Crystal record: Zr2NiZn3 (P63/mmc)

The starting structure is a calculated one from the Alexandria database (agm005683413).

How was it computed?
The geometry is from r2SCAN (our DFT code, 500 eV cutoff) under symmetry constraints. Single-point runs followed with the hybrid HSE06 (our DFT code). Values from PBEsol (our DFT code) and the machine-learned potential PET-OMat-S follow a separate relaxation.

Computing times, on virtual CPUs of a shared AMD EPYC server
Method | k-points | One run
r2SCAN (our DFT code) | 7×7×4 | 61 s on 1 CPU
r2SCAN (VASP) | 7×7×4 | not given
PBEsol (our DFT code) | 7×7×4 | 31 s on 1 CPU
r2SCAN (our DFT code, second run) | 7×7×4 | 43 s on 1 CPU
HSE06 (our DFT code) | 7×7×4 | 1.9 min on 8 CPUs
HISS (our DFT code) | 7×7×4 | 2.2 min on 8 CPUs
PET-OMat-S | n/a | under 1 s on 1 CPU
One run is the wall time to compute the 12-atom cell from scratch, at fixed geometry with those k-points, plus any analysis of its bands, orbitals and charges, which differs between methods.

The properties listed below are for a state with no moment on Ni. HSE06 tends to make a metal's bands too wide and its moments too large, so a GGA is often nearer to measurement. The density of states is a broadened average over interpolated bands, and can be 20% or more from the value at the Fermi level itself.

Where are the atoms?
data_Zr2NiZn3
_symmetry_space_group_name_H-M 'P63/mmc'
_symmetry_Int_Tables_number 194
_cell_length_a 5.121
_cell_length_b 5.121
_cell_length_c 8.269
_cell_angle_alpha 90
_cell_angle_beta 90
_cell_angle_gamma 120
loop_
_atom_site_label
_atom_site_fract_x
_atom_site_fract_y
_atom_site_fract_z
Ni1 0 0 0
Zn1 0.3306 0.1653 0.25
Zr1 0.3333 0.6667 0.0507

What does the calculation predict?
Property | r2SCAN | HSE06 | PBEsol | PET-OMat-S
Formation energy (eV/atom) | −0.348 | n/a | −0.348 | −0.317
Volume per atom (Å³) | 15.65 | n/a | 15.30 | 16.02
Bulk modulus (GPa) | n/a | n/a | 133 | 112
Density of states within 0.4 eV of E_F (states/eV per atom) | 0.78 | 0.57 | 0.87 | n/a
Shear modulus (GPa) | n/a | n/a | 76 | 53
Debye temperature from elasticity (K) | n/a | n/a | 414 | 349

It has no band gap in r2SCAN, and the states at the Fermi level are mainly Zr d. It has none in HSE06 or HISS either.

What is known of its stability?
At 0 K, PBEsol finds no imaginary vibration at the zone centre, though PET-OMat-S finds it unstable, with imaginary vibration in a supercell of 48 atoms (down to 26i cm⁻¹).